Relaxed structures: HfSnS3Se

In HfSnS3Se, one S atom in 18 (site 4 of 6) was replaced by P, As or Sb. All runs used one cell of 36 atoms, in which the atoms and the lattice relaxed.

HfSnS3Se (P3m1), relaxed in r2SCAN+D3(BJ) (our DFT code):
{"group": "P3m1", "cell": {"a": 3.68, "c": 24.162}, "sites": [["Hf", "1a", 0, 0, 0.0639], ["Hf", "1b", "1/3", "2/3", 0.8093], ["S", "1b", "1/3", "2/3", 0.1223], ["S", "1b", "1/3", "2/3", 0.624], ["S", "1c", "2/3", "1/3", 0.0054], ["S", "1c", "2/3", "1/3", 0.2474], ["S", "1c", "2/3", "1/3", 0.5036], ["S", "1c", "2/3", "1/3", 0.7518], ["Se", "1a", 0, 0, 0.3746], ["Se", "1a", 0, 0, 0.8759], ["Sn", "1a", 0, 0, 0.5639], ["Sn", "1b", "1/3", "2/3", 0.3079]]}

HfSnS3Se (P3m1), relaxed in rVV10 (our DFT code):
{"group": "P3m1", "cell": {"a": 3.74, "c": 23.964}, "sites": [["Hf", "1a", 0, 0, 0.0638], ["Hf", "1b", "1/3", "2/3", 0.8086], ["S", "1b", "1/3", "2/3", 0.123], ["S", "1b", "1/3", "2/3", 0.626], ["S", "1c", "2/3", "1/3", 0.0044], ["S", "1c", "2/3", "1/3", 0.2457], ["S", "1c", "2/3", "1/3", 0.5015], ["S", "1c", "2/3", "1/3", 0.7504], ["Se", "1a", 0, 0, 0.3774], ["Se", "1a", 0, 0, 0.8768], ["Sn", "1a", 0, 0, 0.564], ["Sn", "1b", "1/3", "2/3", 0.3082]]}

HfSnS3Se (P3m1), relaxed in BEEF-vdW (VASP):
{"group": "P3m1", "cell": {"a": 3.722, "c": 25.888}, "sites": [["Hf", "1a", 0, 0, 0.937], ["Hf", "1b", "1/3", "2/3", 0.1906], ["S", "1b", "1/3", "2/3", 0.3778], ["S", "1b", "1/3", "2/3", 0.8825], ["S", "1c", "2/3", "1/3", 0.2441], ["S", "1c", "2/3", "1/3", 0.4919], ["S", "1c", "2/3", "1/3", 0.7502], ["S", "1c", "2/3", "1/3", 0.9915], ["Se", "1a", 0, 0, 0.1278], ["Se", "1a", 0, 0, 0.6292], ["Sn", "1a", 0, 0, 0.4347], ["Sn", "1b", "1/3", "2/3", 0.6928]]}

HfSnS3Se (P3m1), relaxed in HSE06+D3(BJ) (our DFT code):
{"group": "P3m1", "cell": {"a": 3.644, "c": 23.307}, "sites": [["Hf", "1a", 0, 0, 0.0638], ["Hf", "1b", "1/3", "2/3", 0.8091], ["S", "1b", "1/3", "2/3", 0.1247], ["S", "1b", "1/3", "2/3", 0.6255], ["S", "1c", "2/3", "1/3", 0.0027], ["S", "1c", "2/3", "1/3", 0.2461], ["S", "1c", "2/3", "1/3", 0.5016], ["S", "1c", "2/3", "1/3", 0.749], ["Se", "1a", 0, 0, 0.3771], ["Se", "1a", 0, 0, 0.8784], ["Sn", "1a", 0, 0, 0.5637], ["Sn", "1b", "1/3", "2/3", 0.3083]]}

P substituting for S (site 4 of 6) in HfSnS3Se (P3m1), 1 in 18, spin-polarized, relaxed in r2SCAN+D3(BJ) (our DFT code):
{"group": "P31m", "cell": {"a": 6.404, "c": 23.926}, "sites": [["Hf", "1a", 0, 0, 0.1919], ["Hf", "2b", "1/3", "2/3", 0.193], ["Hf", "3c", 0, 0.3333, 0.9363], ["P", "1a", 0, 0, 0.3784], ["S", "1a", 0, 0, 0.8778], ["S", "2b", "1/3", "2/3", 0.374], ["S", "2b", "1/3", "2/3", 0.8778], ["S", "3c", 0, 0.6647, 0.4962], ["S", "3c", 0, 0.6664, 0.7515], ["S", "3c", 0, 0.6667, 0.9952], ["S", "3c", 0, 0.6685, 0.2504], ["Se", "3c", 0, 0.3331, 0.6234], ["Se", "3c", 0, 0.3348, 0.1258], ["Sn", "1a", 0, 0, 0.6907], ["Sn", "2b", "1/3", "2/3", 0.6905], ["Sn", "3c", 0, 0.3416, 0.4346]]}

P substituting for S (site 4 of 6) in HfSnS3Se (P3m1), 1 in 18, spin-polarized, relaxed in rVV10 (our DFT code):
{"group": "P31m", "cell": {"a": 6.51, "c": 23.693}, "sites": [["Hf", "1a", 0, 0, 0.1924], ["Hf", "2b", "1/3", "2/3", 0.1935], ["Hf", "3c", 0, 0.3333, 0.9363], ["P", "1a", 0, 0, 0.3762], ["S", "1a", 0, 0, 0.8768], ["S", "2b", "1/3", "2/3", 0.3729], ["S", "2b", "1/3", "2/3", 0.8768], ["S", "3c", 0, 0.6625, 0.4993], ["S", "3c", 0, 0.6661, 0.7531], ["S", "3c", 0, 0.6667, 0.9961], ["S", "3c", 0, 0.6688, 0.2516], ["Se", "3c", 0, 0.3329, 0.6201], ["Se", "3c", 0, 0.3349, 0.1246], ["Sn", "1a", 0, 0, 0.6903], ["Sn", "2b", "1/3", "2/3", 0.6897], ["Sn", "3c", 0, 0.3395, 0.4351]]}

P substituting for S (site 4 of 6) in HfSnS3Se (P3m1), 1 in 18, spin-polarized, relaxed in BEEF-vdW (VASP):
{"group": "P31m", "cell": {"a": 6.477, "c": 25.694}, "sites": [["Hf", "1a", 0, 0, 0.1912], ["Hf", "2b", "1/3", "2/3", 0.1918], ["Hf", "3c", 0, 0.3333, 0.9369], ["P", "1a", 0, 0, 0.3818], ["S", "1a", 0, 0, 0.8824], ["S", "2b", "1/3", "2/3", 0.3765], ["S", "2b", "1/3", "2/3", 0.8824], ["S", "3c", 0, 0.6635, 0.4924], ["S", "3c", 0, 0.6665, 0.7494], ["S", "3c", 0, 0.6667, 0.9916], ["S", "3c", 0, 0.6676, 0.2452], ["Se", "3c", 0, 0.3331, 0.6278], ["Se", "3c", 0, 0.3342, 0.1287], ["Sn", "1a", 0, 0, 0.6918], ["Sn", "2b", "1/3", "2/3", 0.6916], ["Sn", "3c", 0, 0.3429, 0.4341]]}

P substituting for S (site 4 of 6) in HfSnS3Se (P3m1), 1 in 18, spin-polarized, relaxed in HSE06+D3(BJ) (our DFT code):
{"group": "P31m", "cell": {"a": 6.342, "c": 23.077}, "sites": [["Hf", "1a", 0, 0, 0.192], ["Hf", "2b", "1/3", "2/3", 0.1939], ["Hf", "3c", 0, "1/3", 0.9367], ["P", "1a", 0, 0, 0.3756], ["S", "1a", 0, 0, 0.8757], ["S", "2b", "1/3", "2/3", 0.3719], ["S", "2b", "1/3", "2/3", 0.8757], ["S", "3c", 0, 0.6658, 0.4974], ["S", "3c", 0, 0.6663, 0.7529], ["S", "3c", 0, 0.6667, 0.9982], ["S", "3c", 0, 0.6698, 0.2537], ["Se", "3c", 0, 0.3331, 0.6211], ["Se", "3c", 0, 0.3357, 0.1238], ["Sn", "1a", 0, 0, 0.6904], ["Sn", "2b", "1/3", "2/3", 0.6901], ["Sn", "3c", 0, 0.3417, 0.4341]]}

As substituting for S (site 4 of 6) in HfSnS3Se (P3m1), 1 in 18, spin-polarized, relaxed in r2SCAN+D3(BJ) (our DFT code):
{"group": "P31m", "cell": {"a": 6.375, "c": 24.303}, "sites": [["As", "1a", 0, 0, 0.3693], ["Hf", "1a", 0, 0, 0.1889], ["Hf", "2b", "1/3", "2/3", 0.1892], ["Hf", "3c", 0, 0.3333, 0.9356], ["S", "1a", 0, 0, 0.8777], ["S", "2b", "1/3", "2/3", 0.3772], ["S", "2b", "1/3", "2/3", 0.8777], ["S", "3c", 0, 0.6598, 0.4996], ["S", "3c", 0, 0.6663, 0.7529], ["S", "3c", 0, 0.6665, 0.2461], ["S", "3c", 0, 0.6667, 0.9939], ["Se", "3c", 0, 0.3329, 0.6263], ["Se", "3c", 0, 0.3334, 0.1228], ["Sn", "1a", 0, 0, 0.6928], ["Sn", "2b", "1/3", "2/3", 0.6926], ["Sn", "3c", 0, 0.332, 0.4387]]}

As substituting for S (site 4 of 6) in HfSnS3Se (P3m1), 1 in 18, spin-polarized, relaxed in rVV10 (our DFT code):
{"group": "P31m", "cell": {"a": 6.49, "c": 23.967}, "sites": [["As", "1a", 0, 0, 0.3677], ["Hf", "1a", 0, 0, 0.1898], ["Hf", "2b", "1/3", "2/3", 0.1905], ["Hf", "3c", 0, 0.3333, 0.9358], ["S", "1a", 0, 0, 0.8768], ["S", "2b", "1/3", "2/3", 0.3751], ["S", "2b", "1/3", "2/3", 0.8768], ["S", "3c", 0, 0.6595, 0.502], ["S", "3c", 0, 0.6659, 0.7544], ["S", "3c", 0, 0.6667, 0.9951], ["S", "3c", 0, 0.6669, 0.2482], ["Se", "3c", 0, 0.3326, 0.6225], ["Se", "3c", 0, 0.3339, 0.1222], ["Sn", "1a", 0, 0, 0.692], ["Sn", "2b", "1/3", "2/3", 0.6916], ["Sn", "3c", 0, 0.3341, 0.4385]]}

As substituting for S (site 4 of 6) in HfSnS3Se (P3m1), 1 in 18, spin-polarized, relaxed in BEEF-vdW (VASP):
{"group": "P31m", "cell": {"a": 6.446, "c": 26.074}, "sites": [["As", "1a", 0, 0, 0.3716], ["Hf", "1a", 0, 0, 0.1885], ["Hf", "2b", "1/3", "2/3", 0.1886], ["Hf", "3c", 0, 0.3333, 0.9359], ["S", "1a", 0, 0, 0.8819], ["S", "2b", "1/3", "2/3", 0.3798], ["S", "2b", "1/3", "2/3", 0.8819], ["S", "3c", 0, 0.6589, 0.4958], ["S", "3c", 0, 0.6665, 0.7508], ["S", "3c", 0, 0.6665, 0.2415], ["S", "3c", 0, 0.6667, 0.9902], ["Se", "3c", 0, 0.333, 0.6304], ["Se", "3c", 0, 0.3335, 0.126], ["Sn", "1a", 0, 0, 0.6938], ["Sn", "2b", "1/3", "2/3", 0.6937], ["Sn", "3c", 0, 0.3316, 0.4383]]}

Sb substituting for S (site 4 of 6) in HfSnS3Se (P3m1), 1 in 18, spin-polarized, relaxed in r2SCAN+D3(BJ) (our DFT code):
{"group": "P31m", "cell": {"a": 6.389, "c": 24.51}, "sites": [["Hf", "1a", 0, 0, 0.1845], ["Hf", "2b", "1/3", "2/3", 0.1856], ["Hf", "3c", 0, 0.3333, 0.9344], ["S", "1a", 0, 0, 0.8771], ["S", "2b", "1/3", "2/3", 0.3811], ["S", "2b", "1/3", "2/3", 0.8771], ["S", "3c", 0, 0.6606, 0.5033], ["S", "3c", 0, 0.6662, 0.7541], ["S", "3c", 0, 0.6667, 0.9921], ["S", "3c", 0, 0.6667, 0.242], ["Sb", "1a", 0, 0, 0.364], ["Se", "3c", 0, 0.3329, 0.6288], ["Se", "3c", 0, 0.334, 0.1199], ["Sn", "1a", 0, 0, 0.6946], ["Sn", "2b", "1/3", "2/3", 0.6944], ["Sn", "3c", 0, 0.3361, 0.4433]]}

Sb substituting for S (site 4 of 6) in HfSnS3Se (P3m1), 1 in 18, spin-polarized, relaxed in rVV10 (our DFT code):
{"group": "P31m", "cell": {"a": 6.492, "c": 24.325}, "sites": [["Hf", "1a", 0, 0, 0.1842], ["Hf", "2b", "1/3", "2/3", 0.1865], ["Hf", "3c", 0, 0.3333, 0.9348], ["S", "1a", 0, 0, 0.8767], ["S", "2b", "1/3", "2/3", 0.3783], ["S", "2b", "1/3", "2/3", 0.8767], ["S", "3c", 0, 0.6596, 0.5053], ["S", "3c", 0, 0.6656, 0.7559], ["S", "3c", 0, 0.6667, 0.9933], ["S", "3c", 0, 0.6673, 0.2432], ["Sb", "1a", 0, 0, 0.3613], ["Se", "3c", 0, 0.3321, 0.6262], ["Se", "3c", 0, 0.3348, 0.1188], ["Sn", "1a", 0, 0, 0.6947], ["Sn", "2b", "1/3", "2/3", 0.6941], ["Sn", "3c", 0, 0.337, 0.4431]]}

Sb substituting for S (site 4 of 6) in HfSnS3Se (P3m1), 1 in 18, spin-polarized, relaxed in BEEF-vdW (VASP):
{"group": "P31m", "cell": {"a": 6.461, "c": 26.233}, "sites": [["Hf", "1a", 0, 0, 0.1854], ["Hf", "2b", "1/3", "2/3", 0.1862], ["Hf", "3c", 0, 0.3333, 0.9356], ["S", "1a", 0, 0, 0.8821], ["S", "2b", "1/3", "2/3", 0.3817], ["S", "2b", "1/3", "2/3", 0.8821], ["S", "3c", 0, 0.6598, 0.4979], ["S", "3c", 0, 0.6664, 0.7517], ["S", "3c", 0, 0.6667, 0.9894], ["S", "3c", 0, 0.6669, 0.2387], ["Sb", "1a", 0, 0, 0.365], ["Se", "3c", 0, 0.3331, 0.6324], ["Se", "3c", 0, 0.3339, 0.1242], ["Sn", "1a", 0, 0, 0.6951], ["Sn", "2b", "1/3", "2/3", 0.695], ["Sn", "3c", 0, 0.3361, 0.4411]]}
